Relaxed structures: Li2NF

In Li2NF at 5 GPa, every Li atom was replaced by Na or K. Each began in the structure of Li2NF, and the atoms and the lattice relaxed at 5 GPa within its symmetry.

Na2NF (P-6m2), at 5 GPa, relaxed in PBEsol (VASP):
{"group": "P-6m2", "cell": {"a": 3.531, "c": 9.458}, "sites": [["F", "2h", "1/3", "2/3", 0.1401], ["N", "2g", 0, 0, 0.4321], ["Na", "1a", 0, 0, 0], ["Na", "1d", "1/3", "2/3", 0.5], ["Na", "2i", "2/3", "1/3", 0.2643]]}

K2NF (P-6m2), at 5 GPa, relaxed in PBEsol (VASP):
{"group": "P-6m2", "cell": {"a": 4.105, "c": 9.358}, "sites": [["F", "2h", "1/3", "2/3", 0.1484], ["K", "1a", 0, 0, 0], ["K", "1d", "1/3", "2/3", 0.5], ["K", "2i", "2/3", "1/3", 0.2679], ["N", "2g", 0, 0, 0.432]]}
